MgHfNi4 (F-43m)

The starting structure is a calculated one from the Alexandria database (agm002220864).

r2SCAN: meta-GGA DFT (our DFT code), gave the structure
HSE06: hybrid DFT (our DFT code), relaxed for itself

Computing times, on virtual CPUs of a shared AMD EPYC server
Method | k-points | One run
r2SCAN (our DFT code) | 10×10×10 | 44 s on 1 CPU
LAK (VASP) | 10×10×10 | not given
rMS-RPBEl (VASP) | 10×10×10 | not given
HSE06 (our DFT code) | 8×8×8 | 81 s on 6 CPUs
PBEsol+DMFT (w2dynamics) | 16×16×16 | not given
One run is the wall time to compute the 6-atom cell from scratch, at fixed geometry with those k-points, plus any analysis of its bands, orbitals and charges, which differs between methods. DMFT's k-points and times are for primitive cells, which can have fewer atoms, and one run covers its bands and all the iterations of its loop.

The properties listed below are for a state with no moment on Ni. The plasma energy is the unscreened one, from the bands' slopes on the Fermi surface, which was sampled on a fine grid of its own, and not on the k-mesh. It is not the plasmon's energy, which is shifted by transitions between bands. Among metals that have been measured, Drude fits to optical data mostly come within 10% of such values for simple and noble metals. They are up to about 40% lower for transition metals and their compounds, and lower still for strongly correlated ones. Spin-orbit coupling can matter with Hf: in tests on metals with 5d elements, it lowered the plasma energy by 5% typically and 17% at most. The resistivity is only the part that phonons cause in a perfect, ordered crystal, by the Boltzmann equation with harmonic phonons and no thermal expansion. In tests, half of 74 compounds measured 1.1 to 2 times r2SCAN's value, or 1.2 to 2.1 times PBEsol's, in part from their defects. A quarter measured more, carbides often several times as much, and a few about a third less than was computed. Spin-orbit coupling is left out, and can matter with Hf: in tests with Ta, W, Re, Ir and Pt, leaving it out put the resistivity 4 to 36% low. HSE06 tends to make a metal's bands too wide and its moments too large, so a GGA is often nearer to measurement.

Property | r2SCAN | HSE06
Formation energy (eV/atom) | −0.380 | −0.314
Volume per atom (Å³) | 12.97 | 13.01
Resistivity from phonons at 300 K (mean over directions), in μΩ cm | 23.5 | n/a
Drude plasma energy (mean over directions), in eV | 3.40 | n/a

It has no band gap in r2SCAN, and the states at the Fermi level are mainly Ni d. It has none in HSE06 either. Dynamical mean-field theory (PBEsol+DMFT in w2dynamics; U = 8.5 eV and J = 0.93 eV on Ni d) describes the paramagnet at 600 K. Such results depend on U and J. The paramagnet is a Fermi liquid. It has a mass enhancement of 1.4 and no large unscreened d moment.

At 0 K, r2SCAN finds no imaginary vibration in a supercell of 162 atoms.

The crystal is cubic (F-43m). Its primitive cell in JSON:
{"lattice_angstrom": [[0.0, 3.3883, 3.3883], [3.3883, 0.0, 3.3883], [3.3883, 3.3883, 0.0]], "species": ["Mg", "Ni", "Ni", "Ni", "Ni", "Hf"], "fractional": [[0.0, 0.0, 0.0], [0.3743, 0.877, 0.3743], [0.3743, 0.3743, 0.877], [0.3743, 0.3743, 0.3743], [0.877, 0.3743, 0.3743], [0.75, 0.75, 0.75]]}